Relaxed structures: ZnTiF6

Films of ZnTiF6 were cut with (10-10) or (11-20) faces. Each has the bulk's composition, and bare surfaces. The in-plane lattice was held at the bulk's, and all atoms relaxed.

ZnTiF6 (R-3), relaxed in PBEsol:
{"group": "R-3", "cell": {"a": 5.321, "c": 13.448}, "sites": [["F", "18f", 0.0134, 0.5817, 0.2468], ["Ti", "3b", 0, 0, 0.5], ["Zn", "3a", 0, 0, 0]]}

The (11-20) surface of ZnTiF6 (R-3), 13.3 Å film, relaxed in PBEsol:
40
Lattice="7.6091 -0.0088 0 -0.1552 5.435 0 0 0 26.0484" pbc="T T F"
F 0.328 3.261 6.357
F 2.905 1.842 6.516
F 5.707 2.631 7.53
Zn 3.673 2.747 7.829
Ti 7.528 2.73 7.952
F 7.47 0.997 8.556
F 1.593 2.957 8.661
F 3.954 4.408 8.855
F 6.979 3.92 9.251
F 4.022 1.562 9.449
F 1.969 0.002 10.064
Zn 0.007 0.039 10.409
Ti 3.807 0.002 10.406
F 5.642 0.051 10.796
F 3.467 3.859 11.4
F 0.215 1.722 11.456
F 3.486 1.018 11.945
F 0.121 4.291 12.036
F 5.708 2.707 12.661
Ti -0.078 2.718 13.024
Zn 3.727 2.713 13.024
F 1.746 2.719 13.388
F 7.332 1.135 14.012
F 3.968 4.408 14.103
F 3.986 1.567 14.648
F 7.239 3.704 14.592
F 1.812 5.375 15.253
Ti 3.646 5.425 15.643
Zn 7.447 5.387 15.64
F 5.485 5.424 15.984
F 3.432 3.864 16.599
F 0.475 1.506 16.797
F 3.5 1.018 17.194
F 5.861 2.469 17.387
F -0.016 4.43 17.493
Ti -0.074 2.696 18.097
Zn 3.781 2.679 18.219
F 1.747 2.795 18.518
F 4.549 3.584 19.532
F 7.126 2.165 19.692
